Crystal record: MoFe6Co (P-6m2)

MoFe6Co was derived from MoRe6Co (P-6m2; itself made from MoRe3 by substitution) by replacing Re by Fe.

Structure relaxed by PBEsol in the program VASP. Relaxed separately: the machine-learned potential MACE-MPA-0.

Computing times, on virtual CPUs of a shared server
Method | k-points | One run
PBEsol (VASP) | 8×8×8 | 2.4 min on 2 CPUs
MACE-MPA-0 | n/a | under 1 s on 1 CPU
One run is the wall time to compute the 8-atom cell from scratch, at fixed geometry with those k-points, plus any analysis of its bands, orbitals and charges, which differs between methods.

The properties listed below are for a state with no moment on Co or Fe. The density of states is a broadened average over interpolated bands, and can be 20% or more from the value at the Fermi level itself.

The crystal is hexagonal (P-6m2). Its primitive cell in extended XYZ format, in Å:
8
Lattice="0 -4.3122 2.4897 0 4.3122 2.4897 -3.9265 0 0" pbc="T T T"
Co 0 1.437 2.49
Mo -1.963 0 0
Fe 0 -0.757 3.668
Fe 0 -2.798 2.49
Fe 0 -0.757 1.311
Fe -1.963 2.142 3.71
Fe -1.963 0.028 2.49
Fe -1.963 2.142 1.269

At 0 K, MACE-MPA-0 finds no imaginary vibration in a supercell of 64 atoms. In PBEsol it is unstable against its elements.

Method | Formation energy (eV/atom) | Volume per atom (Å³) | Bulk modulus (GPa) | Density of states at E_F (states/eV per atom)
PBEsol | 0.042 | 10.54 | n/a | 1.17
MACE-MPA-0 | 0.143 | 11.84 | 81 | n/a

It has no band gap in PBEsol, and the states at the Fermi level are mainly Fe d.